Crystal record: PdAlCl6 (P-1)

This crystal was derived from PdGaF6 (P-1) by replacing F by Cl, then replacing Ga by Al.

VASP relaxed the cell in r2SCAN, with PBE PAW potentials (Al, Cl, Pd), a 450 eV cutoff, Gaussian smearing of 0.1 eV. A copy was also relaxed with PBEsol (VASP) and the machine-learned potential PET-OMAD-S.

Computing times, on virtual CPUs of a shared Intel Xeon server
Method | k-points | One run
r2SCAN (VASP) | 8×9×7 | not given
PBEsol (VASP) | 8×9×7 | not given
PET-OMAD-S | n/a | under 1 s on 1 CPU
PBEsol+DMFT (w2dynamics) | 6×8×6 | 15 min on 8 CPUs
One run is the wall time to compute the 8-atom cell from scratch, at fixed geometry with those k-points, plus any analysis of its bands, orbitals and charges, which differs between methods. DMFT's k-points and times are for primitive cells, which can have fewer atoms, and one run covers its bands and all the iterations of its loop.

The density of states is a broadened average over interpolated bands, and can be 20% or more from the value at the Fermi level itself. The k-mesh alone can make changes of about 3% in the density of states, so its trend here is hardly resolved. A review of the runs doubts the density of states, as the average over energy may be far from the value at the Fermi level itself, and can even change the other way.

{"space_group": "P-1 (No. 2)", "abc_angstrom": [5.894, 5.968, 6.336], "angles": [62.34, 89.61, 62.13], "sites": [["Cl", "2i", 0.096, 0.1573, 0.2478], ["Cl", "2i", 0.2457, 0.1676, 0.7428], ["Cl", "2i", 0.4282, 0.4605, 0.2691], ["Al", "1f", 0.5, 0, 0.5], ["Pd", "1a", 0, 0, 0]]}

Property | r2SCAN | PBEsol | PET-OMAD-S
Formation energy (eV/atom) | −1.016 | −0.892 | −0.887
Volume per atom (Å³) | 21.01 | 20.43 | 20.41
Bulk modulus (GPa) | n/a | n/a | 37
Density of states at E_F (states/eV per atom) | 0.65 | 0.65 | n/a

It has no band gap in r2SCAN, and the states at the Fermi level are mainly Pd d and Cl p. The hybrid HSE06 in the program VASP has no result, as it failed a test of convergence. Dynamical mean-field theory (PBEsol+DMFT in w2dynamics; U = 5.2 eV and J = 0.7 eV on Pd d; a static U of 4 eV on Cl p) describes the paramagnet at 600 K. Such results depend on U and J, and a gap is typically 0.6 eV off. The paramagnet is an insulator, whose states are 36% Pd d just below the gap and 45% just above. It has a gap of about 0.4 eV and no large unscreened d moment.

At 0 K, PET-OMAD-S finds no imaginary vibration in a supercell of 64 atoms.